Crystal record: Ti8V (I4/mmm)

Ti8V was built from Ta8V (I4/mmm) by replacing Ta by Ti.

How was it computed?
Structure relaxed by PBEsol in the program VASP. Relaxed separately: the machine-learned potential MACE-MPA-0.

Computing times, on virtual CPUs of a shared Intel Xeon server
Method | k-points | One run
PBEsol (VASP) | 10×10×10 | 79 s on 8 CPUs
MACE-MPA-0 | n/a | under 1 s on 1 CPU
One run is the wall time to compute the 9-atom cell from scratch, at fixed geometry with those k-points, plus any analysis of its bands, orbitals and charges, which differs between methods.

A machine-learned potential finds that this structure, once disturbed, distorts and gains at least 45 meV per atom. The density of states is a broadened average over interpolated bands, and can be 20% or more from the value at the Fermi level itself.

Where are the atoms?
The crystal is tetragonal (I4/mmm). Its primitive cell in POSCAR format:
Ti8V
1.0
0 0 -3.2139
4.7486 -4.7486 -1.607
-4.7486 -4.7486 1.607
V Ti
1 8
Direct
0 0 0
0.6577 0 0.3154
0.3423 0 0.6846
0.3423 0.3154 0
0.6577 0.6846 0
0.6662 0.3338 0.6662
0.3338 0.6662 0.3338
0 0.6662 0.6662
0 0.3338 0.3338

What is known of its stability?
At 0 K, MACE-MPA-0 finds it unstable, with imaginary vibration at the zone centre (down to 96i cm⁻¹). In PBEsol it is unstable against its elements.

What does the calculation predict?
Method | Formation energy (eV/atom) | Volume per atom (Å³) | Density of states at E_F (states/eV per atom)
PBEsol | 0.099 | 16.10 | 2.05
MACE-MPA-0 | 0.086 | 16.57 | n/a

It has no band gap in PBEsol, and the states at the Fermi level are mainly Ti d.